Relaxed structures: GeNiSi

The outermost plane of Si on both faces of a (110) film of GeNiSi was replaced by Ti, V or Fe. The film has 12 atoms in its cell. They relaxed, at the in-plane lattice that an earlier step gave it.

A (110) film of GeNiSi, about 8 Å thick, relaxed in PBEsol (VASP):
12
Lattice="5.5371 0 0 0 3.9153 0 0 0 18.8789" pbc="T T F"
Ge 4.263 0 6.403
Si 1.361 0 6.553
Ni 2.762 1.958 6.575
Ge 1.339 1.958 8.427
Si 4.145 1.958 8.389
Ni 5.509 0 8.568
Ni 2.74 1.958 10.311
Si 1.377 0 10.49
Ge 4.107 0 10.451
Ni 5.531 0 12.303
Si 4.13 1.958 12.325
Ge 1.495 1.958 12.476

A (110) film of GeNiSi, about 8 Å thick, with Ti for the outermost Si, relaxed in PBEsol (VASP):
12
Lattice="5.5371 0 0 0 3.9153 0 0 0 19.0744" pbc="T T F"
Ge 4.189 0 6.46
Ti 1.37 0 6.566
Ni 2.803 1.958 6.78
Ge 1.31 1.958 8.511
Ni 5.504 0 8.648
Si 4.204 1.958 8.551
Ni 2.735 1.958 10.426
Si 1.435 0 10.523
Ge 4.079 0 10.563
Ni 0.034 0 12.294
Ti 4.139 1.958 12.509
Ge 1.42 1.958 12.614

A (110) film of GeNiSi, about 8 Å thick, with V for the outermost Si, spin-polarized, relaxed in PBEsol (VASP):
12
Lattice="5.5371 0 0 0 3.9153 0 0 0 19.0744" pbc="T T F"
Ge 4.227 0 6.491
V 1.386 0 6.632
Ni 2.816 1.958 6.751
Ge 1.305 1.958 8.474
Si 4.169 1.958 8.559
Ni 5.476 0 8.671
Ni 2.708 1.958 10.403
Si 1.4 0 10.515
Ge 4.074 0 10.601
Ni 0.047 0 12.323
V 4.155 1.958 12.442
Ge 1.459 1.958 12.584

A (110) film of GeNiSi, about 8 Å thick, with Fe for the outermost Si, spin-polarized, relaxed in PBEsol (VASP):
12
Lattice="5.5371 0 0 0 3.9153 0 0 0 19.0744" pbc="T T F"
Ge 4.201 0 6.551
Fe 1.409 0 6.718
Ni 2.842 1.958 6.763
Ge 1.292 1.958 8.458
Si 4.168 1.958 8.578
Ni 5.468 0 8.677
Ni 2.699 1.958 10.398
Si 1.399 0 10.496
Ge 4.061 0 10.617
Ni 0.074 0 12.311
Fe 4.178 1.958 12.356
Ge 1.432 1.958 12.524
